GeHfO4 (P-6m2)

This crystal was modelled from GeSiO4 (P-6m2; itself made from SiO2 by substitution) by replacing Si by Hf.

Method
Structure relaxed by PBEsol in the program GPAW. Also run on that structure: the hybrid HSE06@PBE (GPAW) and LAK (VASP). Relaxed separately: the machine-learned potential MACE-MPA-0.

Computing times, on virtual CPUs of a shared server
Method | k-points | One run
PBEsol (GPAW) | 5×5×3 | 5.1 min on 2 CPUs
LAK (VASP) | 5×5×3 | not given
HSE06@PBE (GPAW) | 3×3×2 | 3.3 min on 4 CPUs
MACE-MPA-0 | n/a | under 1 s on 1 CPU
One run is the wall time to compute the 12-atom cell from scratch, at fixed geometry with those k-points, plus any analysis of its bands, orbitals and charges, which differs between methods.

A machine-learned potential finds that this structure, once disturbed, distorts and gains at least 10 meV per atom.

Structure
Hexagonal, P-6m2 (No. 187), with a = 6.037 Å, c = 9.768 Å
O 6n (0.0172, 0.5086, 0.238), 1f (2/3, 1/3, 1/2), 1c (1/3, 2/3, 0)
Hf 2i (2/3, 1/3, 0.301)
Ge 2h (1/3, 2/3, 0.178)

Hf has 4 O at 1.93 to 1.94 Å; Ge has 4 O at 1.74 to 1.75 Å.

Properties
Property | Method and value
Band gap (eV) | PBEsol gives 4.33, HSE06@PBE gives 6.04, LAK gives 4.68
Formation energy (eV/atom) | PBEsol gives −2.376, MACE-MPA-0 gives −2.604
Volume per atom (Å³) | PBEsol gives 25.69, MACE-MPA-0 gives 25.65
Harmonic-mean electron mass (m_e) | PBEsol gives 0.780, LAK gives 0.645

In PBEsol the gap is direct; the valence edge is mainly O p; the conduction edge is mainly O s and Ge s. In VASP, PBEsol gives a volume per atom of 25.11 Å³.

Experiment
A sample of this composition has been made, with a cell that fits I41/a (quoted by Shwetha et al., 2014).

Stability
At 0 K, MACE-MPA-0 finds it unstable, with imaginary vibration at the zone centre (down to 115i cm⁻¹).